Relaxed structures: InHgAsS3

Biaxial strain was applied to InHgAsS3 in the (001) plane. Positive strain is tensile. The atoms and the rest of the lattice relaxed, so that the only stress is the imposed one.

InHgAsS3 (Cc), -0.75% biaxial strain in the (001) plane, relaxed in PBE (Quantum ESPRESSO):
{"group": "Cc", "cell": {"a": 7.003, "b": 11.642, "c": 8.289, "beta": 110.08}, "sites": [["As", "4a", 0.4687, 0.4142, 0.1866], ["Hg", "4a", 0.4957, 0.0876, 0.2552], ["In", "4a", 0.4654, 0.2791, 0.7462], ["S", "4a", 0.219, 0.4704, 0.4923], ["S", "4a", 0.2251, 0.0845, 0.5778], ["S", "4a", 0.2991, 0.244, 0.0743]]}

InHgAsS3 (Cc), +0.75% biaxial strain in the (001) plane, relaxed in PBE (Quantum ESPRESSO):
{"group": "Cc", "cell": {"a": 7.109, "b": 11.818, "c": 8.164, "beta": 111.15}, "sites": [["As", "4a", 0.4715, 0.41, 0.1918], ["Hg", "4a", 0.4934, 0.0868, 0.2523], ["In", "4a", 0.4679, 0.2767, 0.7427], ["S", "4a", 0.2189, 0.083, 0.5781], ["S", "4a", 0.2191, 0.4734, 0.499], ["S", "4a", 0.3023, 0.2436, 0.0684]]}

InHgAsS3 (Cc), +1.5% biaxial strain in the (001) plane, relaxed in PBE (Quantum ESPRESSO):
{"group": "Cc", "cell": {"a": 7.162, "b": 11.906, "c": 8.105, "beta": 111.78}, "sites": [["As", "4a", 0.473, 0.408, 0.1944], ["Hg", "4a", 0.4925, 0.0864, 0.2508], ["In", "4a", 0.4695, 0.2751, 0.7412], ["S", "4a", 0.2153, 0.0821, 0.578], ["S", "4a", 0.219, 0.4749, 0.5027], ["S", "4a", 0.3038, 0.2433, 0.0653]]}

InHgAsS3 (Cc), +1.5% biaxial strain in the (001) plane, other dimensions held, relaxed in PBE (Quantum ESPRESSO):
{"group": "Cc", "cell": {"a": 7.162, "b": 11.906, "c": 8.242, "beta": 110.85}, "sites": [["As", "4a", 0.4702, 0.4078, 0.1895], ["Hg", "4a", 0.494, 0.087, 0.2533], ["In", "4a", 0.4649, 0.2783, 0.7413], ["S", "4a", 0.2188, 0.4777, 0.4989], ["S", "4a", 0.2191, 0.0839, 0.5805], ["S", "4a", 0.306, 0.2415, 0.0689]]}
